Relaxed structures: Li2HgSiSe2Te2

Shear strain was applied to Li2HgSiSe2Te2 between [010] and [100]. The strain is the decrease of the right angle between them, in hundredths of a radian. Indices refer to the conventional cell of the ordered crystal (Fmm2). Only the atoms relaxed in the strained cells.

Li2HgSiSe2Te2 (Fmm2), relaxed in HSE06 (our DFT code):
{"group": "Fmm2", "cell": {"a": 8.362, "b": 8.648, "c": 12.023}, "sites": [["Hg", "4a", 0, 0, 0.2438], ["Li", "8b", 0.25, 0.25, 0.006], ["Se", "8d", 0.2199, 0, 0.613], ["Si", "4a", 0, 0, 0.7256], ["Te", "8c", 0, 0.2217, 0.8602]]}

Li2HgSiSe2Te2 (Fmm2), relaxed in PBEsol+D3(BJ) (SIESTA):
{"group": "Fmm2", "cell": {"a": 8.204, "b": 8.613, "c": 11.529}, "sites": [["Hg", "4a", 0, 0, 0.2335], ["Li", "8b", 0.25, 0.25, 0.0095], ["Se", "8d", 0.2207, 0, 0.6066], ["Si", "4a", 0, 0, 0.731], ["Te", "8c", 0, 0.2279, 0.8655]]}

Li2HgSiSe2Te2 (Fmm2), +1.2% shear strain between [010] and [100], relaxed in HSE06 (our DFT code):
{"group": "C2", "cell": {"a": 8.36, "b": 12.024, "c": 5.978, "beta": 133.67}, "sites": [["Hg", "2a", 0, 0.7563, 0], ["Li", "2b", 0, 0.4946, 0.5], ["Li", "2b", 0, 0.9935, 0.5], ["Se", "4c", 0.2197, 0.387, 0.9994], ["Si", "2a", 0, 0.2744, 0], ["Te", "4c", 0.2215, 0.1398, 0.4434]]}

Li2HgSiSe2Te2 (Fmm2), +1.2% shear strain between [010] and [100], relaxed in PBEsol (our DFT code):
{"group": "C2", "cell": {"a": 8.269, "b": 11.89, "c": 5.936, "beta": 133.45}, "sites": [["Hg", "2a", 0, 0.7591, 0], ["Li", "2b", 0, 0.4936, 0.5], ["Li", "2b", 0, 0.9923, 0.5], ["Se", "4c", 0.2211, 0.389, 0.9993], ["Si", "2a", 0, 0.2731, 0], ["Te", "4c", 0.2233, 0.1382, 0.4471]]}

Li2HgSiSe2Te2 (Fmm2), +1.2% shear strain between [010] and [100], relaxed in r2SCAN (our DFT code):
{"group": "C2", "cell": {"a": 8.404, "b": 11.971, "c": 6.004, "beta": 133.72}, "sites": [["Hg", "2a", 0, 0.7545, 0], ["Li", "2b", 0, 0.4944, 0.5], ["Li", "2b", 0, 0.9933, 0.5], ["Se", "4c", 0.2193, 0.3879, 0.9993], ["Si", "2a", 0, 0.2757, 0], ["Te", "4c", 0.2206, 0.1394, 0.4417]]}

Li2HgSiSe2Te2 (Fmm2), +2.4% shear strain between [010] and [100], relaxed in HSE06 (our DFT code):
{"group": "C2", "cell": {"a": 8.36, "b": 12.024, "c": 5.942, "beta": 133.32}, "sites": [["Hg", "2a", 0, 0.7562, 0], ["Li", "2b", 0, 0.4951, 0.5], ["Li", "2b", 0, 0.993, 0.5], ["Se", "4c", 0.2194, 0.387, 0.9987], ["Si", "2a", 0, 0.2744, 0], ["Te", "4c", 0.2212, 0.1398, 0.4433]]}

Li2HgSiSe2Te2 (Fmm2), +2.4% shear strain between [010] and [100], relaxed in PBEsol (our DFT code):
{"group": "C2", "cell": {"a": 8.269, "b": 11.89, "c": 5.9, "beta": 133.1}, "sites": [["Hg", "2a", 0, 0.7591, 0], ["Li", "2b", 0, 0.4942, 0.5], ["Li", "2b", 0, 0.9917, 0.5], ["Se", "4c", 0.2208, 0.389, 0.9986], ["Si", "2a", 0, 0.2731, 0], ["Te", "4c", 0.2229, 0.1382, 0.4471]]}

Li2HgSiSe2Te2 (Fmm2), +2.4% shear strain between [010] and [100], relaxed in r2SCAN (our DFT code):
{"group": "C2", "cell": {"a": 8.405, "b": 11.971, "c": 5.968, "beta": 133.37}, "sites": [["Hg", "2a", 0, 0.7544, 0], ["Li", "2b", 0, 0.495, 0.5], ["Li", "2b", 0, 0.9927, 0.5], ["Se", "4c", 0.2189, 0.3879, 0.9986], ["Si", "2a", 0, 0.2757, 0], ["Te", "4c", 0.2203, 0.1394, 0.4416]]}

Li2HgSiSe2Te2 (Fmm2), +3.6% shear strain between [010] and [100], relaxed in HSE06 (our DFT code):
{"group": "C2", "cell": {"a": 8.361, "b": 12.024, "c": 5.906, "beta": 132.96}, "sites": [["Hg", "2a", 0, 0.7562, 0], ["Li", "2b", 0, 0.4956, 0.5], ["Li", "2b", 0, 0.9925, 0.5], ["Se", "4c", 0.2191, 0.387, 0.9981], ["Si", "2a", 0, 0.2744, 0], ["Te", "4c", 0.221, 0.1398, 0.4433]]}

Li2HgSiSe2Te2 (Fmm2), +3.6% shear strain between [010] and [100], relaxed in PBEsol (our DFT code):
{"group": "C2", "cell": {"a": 8.27, "b": 11.89, "c": 5.864, "beta": 132.74}, "sites": [["Hg", "2a", 0, 0.759, 0], ["Li", "2b", 0, 0.4949, 0.5], ["Li", "2b", 0, 0.991, 0.5], ["Se", "4c", 0.2204, 0.389, 0.9979], ["Si", "2a", 0, 0.2731, 0], ["Te", "4c", 0.2226, 0.1382, 0.4471]]}

Li2HgSiSe2Te2 (Fmm2), +3.6% shear strain between [010] and [100], relaxed in r2SCAN (our DFT code):
{"group": "C2", "cell": {"a": 8.405, "b": 11.971, "c": 5.932, "beta": 133.01}, "sites": [["Hg", "2a", 0, 0.7544, 0], ["Li", "2b", 0, 0.4956, 0.5], ["Li", "2b", 0, 0.9921, 0.5], ["Se", "4c", 0.2186, 0.3879, 0.998], ["Si", "2a", 0, 0.2757, 0], ["Te", "4c", 0.2201, 0.1394, 0.4416]]}

Li2HgSiSe2Te2 (Fmm2), +3.6% shear strain between [010] and [100], relaxed in PBEsol+D3(BJ) (SIESTA):
{"group": "C2", "cell": {"a": 8.205, "b": 11.529, "c": 5.84, "beta": 132.52}, "sites": [["Hg", "2a", 0, 0.7665, 0], ["Li", "2b", 0, 0.4936, 0.5], ["Li", "2b", 0, 0.9874, 0.5], ["Se", "4c", 0.2192, 0.3934, 0.9971], ["Si", "2a", 0, 0.269, 0], ["Te", "4c", 0.2262, 0.1344, 0.4558]]}
